Relaxed structures from a DFT study of Cr on La's site in La2O3 (P-3m1)

They can include metastable forms and reference structures, such as a clean host or a free molecule. Learned potentials proposed many of the starting structures, and made any amorphous part.

A periodic cell (CrLa47O72, charge -1, atomic moments summing to 3.3 μB), relaxed in r2SCAN:
120
Lattice="-11.8058 -6.8161 0 0 -13.6322 0 -7.8705 0 12.2532" pbc="T T T"
O -3.96 -13.627 0.021
O -9.846 -10.227 0
O -7.858 -6.819 0.016
O -1.962 -3.408 0.003
O -11.806 -20.329 0.221
La -9.84 -14.825 1.499
La -5.895 -14.746 1.511
La -11.808 -11.394 1.512
La -7.862 -11.376 1.5
La -3.906 -11.335 1.51
La -9.835 -7.982 1.506
La -1.958 -8.006 1.507
La -5.913 -7.948 1.51
La -3.946 -4.554 1.503
La -7.897 -4.52 1.506
La -1.976 -1.16 1.515
Cr -11.803 -19.049 1.903
O -11.803 -15.782 2.138
O -1.956 -12.484 2.115
O -9.846 -5.676 2.111
O -7.842 -15.9 2.201
O -9.836 -12.52 2.158
O -5.889 -12.477 2.18
O -11.812 -9.119 2.172
O -7.867 -9.103 2.175
O -3.956 -9.078 2.211
O -5.91 -5.673 2.173
O -1.977 -5.7 2.166
O -3.944 -2.28 2.179
O -11.8 -18.286 3.8
O -9.837 -7.968 3.944
O -13.775 -14.787 3.987
O -9.821 -14.79 3.972
O -5.898 -14.751 3.969
O -11.809 -11.368 3.963
O -7.879 -11.376 3.951
O -3.92 -11.36 3.968
O -13.786 -7.954 3.955
O -5.915 -7.951 3.969
O -7.879 -4.553 3.959
O -3.935 -4.546 3.96
La -11.794 -15.987 4.487
La -13.766 -19.312 4.612
La -7.859 -15.91 4.627
La -13.778 -12.51 4.612
La -9.842 -12.516 4.61
La -5.9 -12.484 4.62
La -11.812 -9.087 4.619
La -7.875 -9.107 4.619
La -3.942 -9.083 4.634
La -9.835 -5.695 4.604
La -5.905 -5.685 4.613
La -3.946 -2.275 4.627
O -13.692 -17.094 6.084
O -13.793 -10.2 6.12
O -9.83 -10.222 6.122
O -5.924 -10.233 6.114
O -11.8 -6.792 6.095
O -7.877 -6.831 6.128
O -3.94 -6.805 6.104
O -9.868 -3.471 6.085
O -5.92 -3.402 6.114
O -11.777 -13.601 6.158
O -7.875 -13.626 6.155
O -3.955 -13.62 6.151
La -15.741 -18.195 7.644
La -13.738 -14.757 7.601
La -11.8 -11.361 7.636
La -15.752 -11.347 7.628
La -9.821 -7.951 7.645
La -5.91 -7.951 7.641
La -13.79 -7.946 7.632
La -11.791 -4.525 7.629
La -7.874 -4.541 7.624
La -9.845 -14.716 7.653
La -7.874 -11.352 7.667
La -5.926 -1.092 7.672
O -15.721 -15.903 8.233
O -11.771 -15.882 8.305
O -13.791 -12.489 8.261
O -9.829 -12.47 8.337
O -5.913 -12.469 8.336
O -15.781 -9.069 8.297
O -11.809 -9.075 8.264
O -7.865 -9.093 8.321
O -13.754 -5.676 8.277
O -9.826 -5.676 8.291
O -5.911 -5.671 8.278
O -7.89 -2.265 8.3
O -13.731 -14.739 10.037
O -15.72 -18.192 10.052
O -17.714 -14.745 10.056
O -11.826 -11.372 10.055
O -15.753 -11.345 10.066
O -7.871 -11.331 10.132
O -13.818 -7.931 10.052
O -9.818 -7.928 10.064
O -11.792 -4.525 10.073
O -7.87 -4.521 10.068
O -9.808 -14.712 10.156
O -17.753 -7.904 10.151
La -15.727 -15.899 10.714
La -11.798 -15.885 10.742
La -17.716 -12.498 10.737
La -13.781 -12.486 10.731
La -15.754 -9.066 10.745
La -11.809 -9.079 10.728
La -13.757 -5.668 10.739
La -9.835 -5.683 10.743
La -7.881 -2.289 10.743
La -17.711 -19.224 10.848
La -9.838 -12.406 10.845
La -7.87 -9.08 10.814
O -17.435 -16.919 12.099
O -10.096 -10.093 12.105
O -13.746 -17.019 12.235
O -15.694 -13.602 12.235
O -13.801 -10.2 12.246
O -11.846 -6.787 12.227
O -7.869 -6.78 12.194

A periodic cell (CrLa47O72, charge -3, atomic moments summing to 3.4 μB), relaxed in r2SCAN:
120
Lattice="-11.8058 -6.8161 0 0 -13.6322 0 -7.8705 0 12.2532" pbc="T T T"
O -11.806 -13.689 0.026
O -7.798 -6.826 0.004
O -5.856 -3.4 0.005
O -1.974 -3.435 0.008
La -9.859 -14.86 1.527
La -5.863 -14.768 1.496
La -11.797 -11.443 1.499
La -7.837 -11.39 1.494
La -3.878 -11.327 1.489
La -9.845 -7.989 1.521
La -1.915 -8.03 1.53
La -5.893 -7.939 1.5
La -3.918 -4.56 1.496
La -7.86 -4.52 1.495
La -1.916 -1.174 1.522
Cr -11.779 -19.152 1.833
O -1.942 -12.459 2.046
O -9.809 -5.646 2.044
O -11.782 -9.214 2.123
O -7.825 -15.895 2.171
O -9.804 -12.533 2.151
O -5.853 -12.486 2.15
O -7.834 -9.123 2.15
O -3.939 -9.077 2.184
O -5.894 -5.673 2.174
O -1.965 -5.716 2.171
O -3.924 -2.296 2.163
O -11.789 -15.839 2.289
O -5.861 -14.747 3.941
O -11.783 -11.394 3.949
O -7.83 -11.394 3.941
O -3.864 -11.372 3.93
O -13.83 -8.006 3.946
O -9.731 -8.012 3.941
O -7.891 -4.558 3.939
O -13.793 -14.754 3.991
O -9.778 -14.757 3.984
O -5.905 -7.937 3.952
O -3.934 -4.564 3.957
La -13.669 -19.351 4.514
La -9.89 -5.724 4.513
La -7.828 -15.905 4.634
La -11.786 -15.808 4.624
La -13.762 -12.486 4.619
La -9.809 -12.488 4.607
La -5.835 -12.498 4.605
La -7.82 -9.126 4.621
La -3.931 -9.095 4.642
La -11.783 -9.047 4.562
La -5.919 -5.684 4.614
La -3.943 -2.296 4.622
O -11.774 -18.082 5.052
O -11.777 -13.613 6.093
O -9.787 -10.26 6.117
O -13.772 -10.239 6.114
O -5.875 -10.25 6.103
O -7.831 -6.848 6.149
O -3.954 -6.795 6.143
O -5.906 -3.41 6.101
O -3.949 -0.017 6.13
O -7.799 -13.625 6.169
O -11.781 -7.112 6.162
O -14.036 -16.85 6.255
O -9.508 -3.204 6.271
La -11.777 -4.514 7.522
La -15.708 -18.143 7.637
La -13.798 -14.789 7.63
La -15.722 -11.358 7.63
La -11.765 -11.391 7.645
La -13.721 -7.965 7.597
La -9.828 -7.965 7.615
La -7.871 -4.492 7.635
La -9.758 -14.775 7.666
La -7.845 -11.366 7.672
La -5.929 -7.922 7.66
La -5.857 -1.079 7.685
O -11.772 -15.902 8.239
O -13.715 -5.666 8.215
O -9.846 -5.66 8.228
O -15.794 -15.869 8.35
O -13.761 -12.485 8.277
O -9.794 -12.487 8.332
O -15.723 -9.092 8.286
O -11.777 -9.147 8.311
O -7.854 -9.117 8.32
O -5.884 -5.649 8.3
O -5.887 -12.464 8.355
O -7.776 -2.23 8.4
O -13.765 -7.926 10.032
O -9.806 -7.912 10.037
O -15.693 -18.185 10.077
O -13.723 -14.762 10.057
O -9.815 -14.763 10.111
O -17.747 -14.713 10.08
O -15.717 -11.354 10.07
O -11.779 -11.411 10.079
O -7.849 -11.364 10.139
O -17.638 -7.904 10.137
O -7.874 -4.56 10.103
O -11.787 -4.527 10.075
La -15.748 -15.879 10.749
La -11.781 -15.902 10.728
La -17.689 -12.48 10.74
La -13.748 -12.502 10.729
La -15.696 -9.074 10.74
La -11.77 -9.097 10.732
La -13.74 -5.673 10.709
La -9.853 -5.675 10.715
La -17.685 -19.258 10.845
La -9.797 -12.478 10.836
La -7.868 -9.105 10.807
La -7.82 -2.257 10.786
O -17.476 -16.876 12.097
O -10.036 -10.061 12.096
O -11.805 -13.656 12.241
O -15.676 -13.598 12.216
O -17.664 -10.256 12.232
O -13.761 -10.21 12.222
O -11.828 -6.785 12.224
O -7.843 -0.146 12.206

A periodic cell (CrLa47O72, charge -2, atomic moments summing to 3.9 μB), relaxed in r2SCAN:
120
Lattice="-11.8058 -6.8161 0 0 -13.6322 0 -7.8705 0 12.2532" pbc="T T T"
O -3.865 -13.608 0.025
O -0.019 -6.897 0.026
O -7.932 -6.763 0.026
La -9.87 -14.863 1.515
La -5.876 -14.757 1.499
La -11.814 -11.388 1.498
La -7.875 -11.359 1.48
La -3.849 -11.334 1.513
La -1.947 -8.034 1.516
La -9.908 -7.88 1.514
La -5.93 -7.93 1.5
La -7.952 -4.52 1.515
La -3.936 -4.543 1.489
La -1.912 -1.072 1.517
Cr -11.81 -18.197 2.112
O -9.834 -12.531 2.137
O -5.882 -12.471 2.137
O -7.908 -9.076 2.139
O -11.81 -16.025 2.19
O -7.834 -15.88 2.192
O -1.879 -12.435 2.189
O -11.809 -9.132 2.191
O -3.978 -9.063 2.193
O -5.929 -5.659 2.153
O -1.974 -5.711 2.152
O -9.936 -5.616 2.188
O -3.907 -2.259 2.153
O -5.877 -14.745 3.942
O -11.804 -11.394 3.941
O -7.876 -11.359 3.918
O -5.941 -7.937 3.944
O -3.938 -4.541 3.93
O -13.775 -14.775 3.958
O -9.841 -14.777 3.957
O -3.935 -11.352 3.956
O -13.77 -7.945 3.959
O -9.849 -7.946 3.956
O -7.878 -4.539 3.958
O -11.81 -18.178 4.476
La -13.806 -19.325 4.626
La -11.81 -15.875 4.623
La -7.853 -15.894 4.626
La -13.783 -12.501 4.596
La -9.832 -12.505 4.591
La -5.904 -12.481 4.591
La -11.811 -9.107 4.625
La -7.888 -9.091 4.593
La -3.957 -9.074 4.627
La -9.812 -5.692 4.626
La -5.906 -5.67 4.597
La -3.929 -2.273 4.597
O -11.799 -13.627 6.118
O -7.859 -13.617 6.099
O -3.947 -13.621 6.118
O -13.781 -10.234 6.083
O -9.836 -10.241 6.099
O -5.928 -10.22 6.1
O -7.877 -6.824 6.119
O -3.946 -6.803 6.082
O -5.891 -3.405 6.084
O -13.919 -16.947 6.189
O -11.816 -6.984 6.193
O -9.688 -3.332 6.19
La -15.748 -18.147 7.638
La -13.786 -14.785 7.627
La -9.814 -14.778 7.637
La -15.744 -11.358 7.617
La -11.793 -11.4 7.646
La -13.753 -7.951 7.627
La -9.864 -7.969 7.638
La -5.948 -7.943 7.645
La -11.808 -4.543 7.55
La -7.883 -4.525 7.629
La -5.876 -1.102 7.647
La -7.874 -11.36 7.652
O -11.8 -15.927 8.234
O -13.76 -5.66 8.235
O -9.864 -5.673 8.237
O -15.781 -15.868 8.297
O -13.788 -12.493 8.27
O -9.817 -12.495 8.309
O -5.919 -12.474 8.31
O -15.739 -9.097 8.271
O -11.82 -9.137 8.299
O -7.885 -9.109 8.308
O -5.897 -5.67 8.271
O -7.824 -2.255 8.299
O -15.734 -18.189 10.049
O -9.859 -14.769 10.049
O -9.834 -7.933 10.048
O -11.808 -4.543 10.031
O -17.762 -14.742 10.061
O -13.72 -14.75 10.059
O -15.744 -11.357 10.061
O -11.806 -11.414 10.063
O -7.874 -11.359 10.121
O -17.665 -7.919 10.064
O -13.819 -7.91 10.06
O -7.885 -4.6 10.062
La -15.752 -15.886 10.738
La -11.787 -15.916 10.719
La -17.707 -12.499 10.733
La -13.775 -12.491 10.733
La -15.749 -9.087 10.733
La -11.819 -9.101 10.738
La -13.775 -5.653 10.718
La -9.863 -5.69 10.721
La -7.855 -2.272 10.739
La -17.726 -19.286 10.811
La -9.814 -12.495 10.811
La -7.889 -9.109 10.81
O -17.441 -16.876 12.125
O -10.115 -10.066 12.125
O -7.871 -0.312 12.124
O -13.737 -17.023 12.228
O -15.701 -13.618 12.205
O -17.72 -10.266 12.21
O -13.808 -10.192 12.21
O -11.842 -6.788 12.227
O -9.847 -3.449 12.227

A periodic cell (CrLa47O72, atomic moments summing to 2.7 μB), relaxed in r2SCAN:
120
Lattice="-11.8058 -6.8161 0 0 -13.6322 0 -7.8705 0 12.2532" pbc="T T T"
O -5.917 -17.036 0.001
O -9.85 -10.217 0.009
O -1.957 -3.398 0.003
O -11.821 -13.781 0.07
O -3.812 -13.572 0.073
O -7.97 -6.757 0.067
La -9.872 -14.864 1.502
La -5.899 -14.765 1.511
La -11.811 -11.375 1.511
La -7.879 -11.371 1.496
La -3.865 -11.33 1.503
La -1.965 -8.04 1.498
La -9.889 -7.92 1.505
La -5.92 -7.949 1.511
La -7.936 -4.527 1.501
La -3.934 -4.544 1.498
La -1.907 -1.069 1.499
O -11.864 -16.281 2.139
O -9.846 -12.545 2.141
O -5.879 -12.484 2.14
O -1.68 -12.254 2.141
O -7.901 -9.084 2.15
O -1.97 -5.714 2.146
O -3.908 -2.253 2.145
Cr -11.761 -18.207 2.189
O -7.863 -15.896 2.205
O -11.812 -9.109 2.208
O -3.965 -9.08 2.21
O -5.926 -5.668 2.151
O -10.088 -5.549 2.165
O -13.741 -14.796 3.939
O -9.899 -14.811 3.923
O -5.897 -14.766 3.949
O -11.806 -11.377 3.949
O -7.879 -11.374 3.927
O -3.905 -11.383 3.939
O -13.774 -7.882 3.926
O -9.842 -7.927 3.944
O -7.905 -4.568 3.942
O -3.936 -4.541 3.932
O -5.924 -7.95 3.954
O -11.771 -18.2 4.058
La -7.875 -15.909 4.621
La -13.781 -12.51 4.587
La -9.839 -12.522 4.59
La -5.901 -12.491 4.589
La -11.818 -9.093 4.621
La -7.884 -9.103 4.594
La -3.947 -9.085 4.623
La -5.907 -5.675 4.592
La -3.921 -2.266 4.585
La -13.792 -19.305 4.686
La -11.82 -15.899 4.686
La -9.799 -5.713 4.7
O -15.733 -20.435 6.117
O -13.765 -17.048 6.104
O -11.804 -13.657 6.117
O -7.893 -13.65 6.089
O -13.785 -10.204 6.077
O -9.842 -10.23 6.096
O -5.901 -10.238 6.091
O -11.81 -6.819 6.126
O -7.888 -6.819 6.12
O -3.926 -6.821 6.082
O -9.837 -3.412 6.13
O -5.916 -3.421 6.092
La -15.75 -11.362 7.612
La -11.8 -11.375 7.633
La -7.88 -11.367 7.639
La -13.788 -7.953 7.646
La -5.924 -7.961 7.638
La -5.904 -1.131 7.64
La -15.762 -18.184 7.653
La -13.777 -14.762 7.654
La -9.837 -14.766 7.651
La -9.841 -7.97 7.65
La -7.865 -4.551 7.657
La -11.805 -4.549 7.654
O -15.743 -15.899 8.273
O -11.814 -15.915 8.286
O -13.791 -12.488 8.274
O -9.829 -12.491 8.3
O -5.927 -12.494 8.298
O -15.752 -9.106 8.278
O -11.825 -9.098 8.27
O -7.876 -9.115 8.295
O -13.772 -5.675 8.282
O -9.843 -5.68 8.283
O -5.893 -5.686 8.281
O -7.865 -2.283 8.285
O -11.818 -11.398 10.049
O -9.826 -7.938 10.046
O -15.75 -18.205 10.057
O -17.744 -14.762 10.057
O -9.864 -14.759 10.058
O -13.729 -14.738 10.099
O -15.749 -11.365 10.081
O -7.876 -11.366 10.121
O -17.689 -7.94 10.062
O -13.839 -7.921 10.085
O -7.871 -4.608 10.104
O -11.806 -4.546 10.095
La -15.752 -15.905 10.742
La -17.695 -12.524 10.743
La -13.773 -12.472 10.741
La -15.768 -9.096 10.742
La -11.82 -9.095 10.735
La -13.79 -5.665 10.747
La -9.854 -5.706 10.749
La -7.872 -2.274 10.748
La -17.732 -19.303 10.797
La -11.788 -15.905 10.75
La -9.828 -12.487 10.792
La -7.894 -9.115 10.792
O -10.097 -10.062 12.125
O -17.472 -16.926 12.161
O -15.755 -13.654 12.248
O -13.776 -10.215 12.239
O -11.82 -6.831 12.244
O -7.892 -0.272 12.163

A periodic cell (CrLa47O72, charge +2, atomic moments summing to 0.9 μB), relaxed in r2SCAN:
120
Lattice="-11.8058 -6.8161 0 0 -13.6322 0 -7.8705 0 12.2532" pbc="T T T"
O -5.961 -17.053 0.009
O -7.93 -13.664 0.005
O -5.841 -10.263 0.015
O -9.834 -10.15 0.011
O -3.887 -6.863 0.008
O -1.944 -3.346 0.013
O -11.797 -13.837 0.097
O -3.756 -13.527 0.106
O -8.048 -6.715 0.098
La -3.939 -11.296 1.436
La -9.897 -7.966 1.438
La -2.006 -8.013 1.435
La -7.886 -4.476 1.438
La -1.903 -1.171 1.428
La -9.796 -14.818 1.452
La -5.881 -14.756 1.506
La -11.8 -11.385 1.506
La -7.873 -11.361 1.479
La -5.924 -7.942 1.506
La -3.93 -4.551 1.468
O -11.77 -16.493 2.04
O -1.457 -12.183 2.002
O -10.329 -5.347 2.022
O -9.83 -12.521 2.135
O -5.894 -12.48 2.135
O -7.895 -9.083 2.131
O -5.919 -5.663 2.119
O -1.967 -5.712 2.117
O -3.911 -2.272 2.118
O -7.827 -15.879 2.205
O -11.801 -9.136 2.202
O -3.975 -9.064 2.2
Cr -11.82 -18.195 2.299
O -13.77 -7.829 3.85
O -13.677 -14.829 3.855
O -9.918 -14.817 3.882
O -5.877 -14.755 3.949
O -11.804 -11.383 3.95
O -7.871 -11.356 3.921
O -3.838 -11.417 3.862
O -5.924 -7.942 3.947
O -9.84 -7.838 3.861
O -7.957 -4.593 3.866
O -3.93 -4.546 3.908
O -11.821 -18.195 4.037
La -7.87 -15.909 4.598
La -13.78 -12.528 4.551
La -9.825 -12.518 4.569
La -5.887 -12.472 4.567
La -11.805 -9.073 4.594
La -7.901 -9.08 4.564
La -3.924 -9.094 4.593
La -5.916 -5.659 4.554
La -3.901 -2.268 4.55
La -13.843 -19.348 4.812
La -11.799 -15.841 4.776
La -9.773 -5.71 4.788
O -15.68 -13.656 6.043
O -13.782 -10.154 6.049
O -5.938 -3.445 6.049
O -15.666 -20.406 6.087
O -9.867 -17.068 6.083
O -13.747 -17.048 6.092
O -11.808 -13.714 6.088
O -7.897 -13.66 6.065
O -9.849 -10.168 6.059
O -5.853 -10.241 6.06
O -11.81 -6.796 6.097
O -7.939 -6.774 6.087
La -15.74 -11.355 7.573
La -11.793 -11.353 7.604
La -7.867 -11.361 7.603
La -5.899 -7.966 7.603
La -5.913 -1.127 7.603
La -15.771 -18.163 7.657
La -13.776 -14.746 7.655
La -9.817 -14.747 7.651
La -13.785 -7.972 7.664
La -9.827 -7.982 7.651
La -7.843 -4.551 7.658
La -11.802 -4.547 7.679
O -13.781 -12.468 8.246
O -5.873 -5.686 8.249
O -15.73 -15.887 8.264
O -11.803 -15.911 8.277
O -9.826 -12.474 8.258
O -5.926 -12.496 8.264
O -15.759 -9.104 8.253
O -11.817 -9.089 8.267
O -7.851 -9.112 8.26
O -13.768 -5.679 8.274
O -9.836 -5.678 8.279
O -7.861 -2.286 8.257
O -15.748 -18.211 10.043
O -17.732 -14.751 10.015
O -9.863 -14.741 10.042
O -11.809 -11.391 10.018
O -17.683 -7.935 10.019
O -9.796 -7.945 10.044
O -13.704 -14.715 10.108
O -15.742 -11.356 10.07
O -7.871 -11.362 10.096
O -13.846 -7.923 10.114
O -7.855 -4.622 10.109
O -11.802 -4.546 10.118
La -15.737 -15.897 10.72
La -11.774 -15.896 10.725
La -17.677 -12.536 10.714
La -13.76 -12.452 10.707
La -15.788 -9.091 10.711
La -11.803 -9.09 10.717
La -13.798 -5.656 10.728
La -9.841 -5.717 10.73
La -7.864 -2.272 10.714
La -17.736 -19.307 10.777
La -9.826 -12.468 10.772
La -7.847 -9.117 10.775
O -17.415 -16.866 12.134
O -10.131 -10.071 12.142
O -7.871 -0.333 12.146

A periodic cell (CrLa23O36, charge -3, atomic moments summing to 3.4 μB), relaxed in r2SCAN:
60
Lattice="7.8705 0 -6.1266 -3.9353 6.8161 -6.1266 3.9353 6.8161 6.1266" pbc="T T T"
O 1.887 5.642 -8.326
O 6.074 5.717 -8.313
La 4.005 4.605 -7.701
La 1.994 7.893 -7.689
La 5.897 7.927 -7.67
O 3.929 9.145 -7.364
O 5.668 3.533 -6.3
O 3.95 6.537 -6.088
O -0.039 6.818 -6.118
O 6.193 10.314 -6.048
La 4.005 9.1 -4.78
La 1.973 5.673 -4.668
La 7.909 9.052 -4.657
La 0.024 9.167 -4.657
La 3.94 2.271 -4.628
La 5.931 5.53 -4.646
La -1.98 5.826 -4.572
La 6.084 12.55 -4.605
O 5.914 7.902 -4.104
O 2.023 7.993 -4.112
O 3.992 11.364 -4.105
O 5.914 1.267 -4.026
Cr 7.874 1.798 -4.004
O -0.003 4.515 -3.983
O -1.962 8.156 -4.009
O 8 11.288 -3.974
O 3.907 4.499 -3.94
O 7.878 4.26 -3.85
O 1.952 5.728 -2.27
O 3.963 9.087 -2.297
O 3.951 2.223 -2.164
O 5.945 5.712 -2.24
O 0.047 9.018 -2.195
O 7.875 9.047 -2.247
O 2.042 12.501 -2.207
O 0.013 2.249 -2.127
O 9.792 5.695 -2.124
La 2.032 7.954 -1.584
La 5.914 7.968 -1.586
La 3.933 11.312 -1.559
La 1.971 1.126 -1.459
La 0.067 4.503 -1.482
La 3.936 4.553 -1.523
La 7.856 4.608 -1.468
La 9.845 7.994 -1.459
La 0.02 11.351 -1.483
O 2.18 3.63 -0.151
O 4.002 6.895 -0.095
O 2.05 10.092 -0.105
O 0.081 13.36 -0.141
O 7.841 6.909 -0.047
O 5.834 10.182 -0.034
O 5.684 3.652 0.07
O 0.065 6.628 0.081
La 5.908 5.696 1.507
La 3.927 9.074 1.514
La 1.878 5.556 1.573
O 3.924 4.594 2.239
O 2.005 7.891 2.193
O 5.893 7.976 2.207

A periodic cell (CrLa47O72, charge -2, atomic moments summing to 3.9 μB), relaxed in r2SCAN:
120
Lattice="-11.8058 -6.8161 0 0 -13.6322 0 -7.8705 0 12.2532" pbc="T T T"
O -11.831 -13.724 0.056
O -3.805 -13.596 0.061
O -7.925 -6.768 0.052
La -9.873 -14.886 1.53
La -5.861 -14.768 1.507
La -11.805 -11.407 1.507
La -7.855 -11.381 1.487
La -3.802 -11.344 1.522
La -1.958 -8.014 1.521
La -9.89 -7.929 1.514
La -5.925 -7.929 1.507
La -7.967 -4.542 1.533
La -3.936 -4.541 1.492
La -1.894 -1.043 1.531
Cr -11.613 -18.079 2.135
O -9.823 -12.549 2.138
O -5.851 -12.479 2.133
O -7.886 -9.098 2.144
O -11.863 -16.022 2.217
O -7.823 -15.891 2.184
O -1.785 -12.395 2.238
O -11.811 -9.142 2.187
O -3.971 -9.073 2.187
O -9.96 -5.693 2.218
O -5.93 -5.66 2.167
O -1.972 -5.705 2.171
O -3.886 -2.254 2.164
O -5.872 -14.755 3.941
O -11.79 -11.409 3.942
O -7.857 -11.379 3.922
O -5.936 -7.943 3.945
O -3.935 -4.542 3.945
O -13.782 -14.768 3.969
O -9.843 -14.783 3.955
O -3.911 -11.359 3.955
O -9.835 -7.984 3.96
O -13.755 -7.938 3.968
O -7.884 -4.562 3.966
La -13.785 -19.322 4.632
La -7.853 -15.91 4.628
La -13.778 -12.499 4.607
La -9.82 -12.513 4.598
La -5.881 -12.496 4.593
La -11.802 -9.125 4.633
La -7.871 -9.11 4.604
La -3.953 -9.076 4.635
La -5.902 -5.676 4.604
La -3.919 -2.271 4.602
O -11.783 -18.17 4.718
La -11.815 -15.852 4.654
La -9.797 -5.736 4.654
O -11.787 -13.637 6.113
O -7.846 -13.628 6.108
O -3.95 -13.628 6.109
O -9.825 -10.271 6.11
O -13.765 -10.244 6.081
O -5.917 -10.225 6.106
O -7.874 -6.842 6.115
O -3.949 -6.81 6.096
O -5.894 -3.411 6.095
O -13.971 -16.909 6.208
O -11.786 -7.065 6.205
O -9.613 -3.288 6.233
La -11.795 -4.546 7.525
La -15.739 -18.147 7.643
La -13.788 -14.796 7.645
La -9.79 -14.794 7.642
La -15.738 -11.367 7.624
La -13.737 -7.964 7.627
La -9.863 -7.981 7.646
La -7.871 -4.516 7.641
La -11.78 -11.417 7.657
La -7.863 -11.367 7.659
La -5.944 -7.952 7.663
La -5.865 -1.106 7.653
O -11.794 -15.934 8.221
O -13.745 -5.669 8.21
O -9.856 -5.677 8.222
O -15.782 -15.869 8.331
O -13.783 -12.499 8.278
O -9.802 -12.504 8.318
O -5.909 -12.481 8.319
O -11.815 -9.161 8.319
O -15.726 -9.107 8.273
O -7.879 -9.118 8.32
O -5.888 -5.679 8.283
O -7.797 -2.255 8.337
O -11.804 -4.549 10.015
O -15.714 -18.198 10.055
O -13.707 -14.755 10.085
O -9.85 -14.786 10.052
O -17.759 -14.748 10.086
O -15.739 -11.368 10.07
O -11.796 -11.43 10.072
O -7.861 -11.366 10.129
O -17.648 -7.925 10.082
O -13.804 -7.914 10.064
O -9.835 -7.939 10.057
O -7.876 -4.605 10.079
La -11.77 -15.937 10.721
La -17.701 -12.508 10.747
La -13.766 -12.49 10.741
La -15.731 -9.096 10.735
La -11.813 -9.124 10.746
La -13.755 -5.658 10.722
La -9.865 -5.686 10.721
La -17.71 -19.288 10.811
La -15.744 -15.896 10.756
La -9.798 -12.514 10.807
La -7.894 -9.118 10.813
La -7.843 -2.276 10.754
O -17.442 -16.915 12.125
O -10.089 -10.079 12.128
O -7.884 -0.302 12.129
O -15.691 -13.625 12.216
O -17.711 -10.268 12.23
O -13.801 -10.195 12.195
O -11.838 -6.768 12.237
O -9.867 -3.484 12.211
O -13.706 -3.401 12.231

A periodic cell (CrLa23O36, charge -2, atomic moments summing to 3.9 μB), relaxed in r2SCAN:
60
Lattice="7.8705 0 -6.1266 -3.9353 6.8161 -6.1266 3.9353 6.8161 6.1266" pbc="T T T"
O 1.92 5.633 -8.314
O 5.909 5.72 -8.291
La 1.889 7.882 -7.669
La 5.92 7.954 -7.658
La 3.928 4.497 -7.614
O 3.877 9.054 -7.332
O 5.663 3.486 -6.286
O -0.05 6.765 -6.13
O 6.158 10.274 -6.068
O 3.881 6.484 -6.009
La 3.912 9.049 -4.759
La 3.953 2.203 -4.572
La 1.934 5.629 -4.625
La 5.807 5.587 -4.628
La -1.993 5.7 -4.605
La -0.029 9.139 -4.645
La 7.854 9.079 -4.624
La 5.962 12.503 -4.624
Cr 8.51 2.653 -4.337
O 1.951 7.945 -4.056
O 3.951 11.31 -4.076
O 5.849 7.908 -4.039
O -2.05 7.953 -3.974
O 5.852 1.092 -3.889
O 3.869 4.45 -3.889
O -0.058 4.507 -3.912
O 7.79 4.478 -3.942
O 7.907 11.344 -3.911
O 1.896 5.692 -2.193
O 5.854 5.669 -2.181
O 9.737 5.691 -2.152
O 0 9.039 -2.232
O 7.811 9.011 -2.197
O 3.909 9.053 -2.244
O 2.007 12.467 -2.217
O -0.032 2.249 -2.121
O 3.879 2.214 -2.117
La 3.916 11.291 -1.551
La 3.855 4.518 -1.469
La 7.809 4.563 -1.511
La 1.959 7.944 -1.542
La 5.852 7.938 -1.536
La -0.034 11.36 -1.502
La 1.893 1.084 -1.436
La -0.04 4.506 -1.441
La 9.81 7.967 -1.427
O 2.022 3.513 -0.053
O 0.032 13.356 -0.146
O -0.003 6.814 -0.006
O 7.818 6.814 -0.017
O 3.876 6.854 -0.016
O 1.988 10.151 -0.036
O 5.789 10.174 -0.02
O 5.62 3.567 0.102
La 1.905 5.68 1.547
La 5.876 5.658 1.499
La 3.906 9.078 1.522
O 3.874 4.596 2.204
O 1.958 7.941 2.228
O 5.868 7.947 2.208

A periodic cell (CrLa23O36, atomic moments summing to 2.6 μB), relaxed in r2SCAN:
60
Lattice="7.8705 0 -6.1266 -3.9353 6.8161 -6.1266 3.9353 6.8161 6.1266" pbc="T T T"
O 3.948 9.048 -8.504
O 1.912 5.742 -8.388
O 5.91 5.726 -8.382
La 3.917 4.578 -7.698
La 2 8 -7.638
La 5.871 7.958 -7.617
O 5.668 3.563 -6.313
O 1.972 3.482 -6.158
O 3.895 6.898 -6.223
O 2.016 10.162 -6.201
O 5.807 10.185 -6.188
O -0.019 6.877 -6.093
O 7.89 0.363 -5.899
La 3.973 2.335 -4.668
La -1.961 5.665 -4.666
La -0.038 9.118 -4.653
La 5.845 12.504 -4.687
La 5.955 5.643 -4.63
La 1.96 5.711 -4.618
La 3.908 9.11 -4.635
La 7.858 9.069 -4.635
Cr 7.887 1.586 -4.311
O 7.834 11.384 -4.081
O 6.101 1.2 -4.049
O -0.004 4.574 -3.971
O 3.934 4.594 -3.971
O 7.931 4.638 -4.018
O 5.88 7.944 -4
O -2.132 8.001 -4.018
O 1.938 7.989 -3.961
O 3.894 11.398 -3.965
O 3.998 2.258 -2.268
O -0.004 2.334 -2.193
O 1.949 5.714 -2.18
O 5.965 5.702 -2.171
O -0.049 9.098 -2.21
O 3.93 9.125 -2.176
O 7.848 9.106 -2.235
O 9.906 5.738 -2.084
O 1.928 12.584 -2.109
La 7.907 4.497 -1.647
La 5.898 7.972 -1.556
La 1.968 1.266 -1.48
La -0.012 4.563 -1.471
La 3.955 4.558 -1.547
La 1.957 7.961 -1.539
La 9.852 8.065 -1.477
La 0.022 11.331 -1.538
La 3.918 11.403 -1.531
O 2.267 3.488 -0.156
O -0.014 6.863 -0.062
O 3.983 6.85 -0.005
O 1.956 10.248 -0.042
O 7.894 6.926 0.084
La 1.997 5.676 1.51
La 5.909 5.778 1.514
La 3.937 9.118 1.498
O 3.985 4.555 2.185
O 1.971 7.968 2.151
O 5.911 8.027 2.156
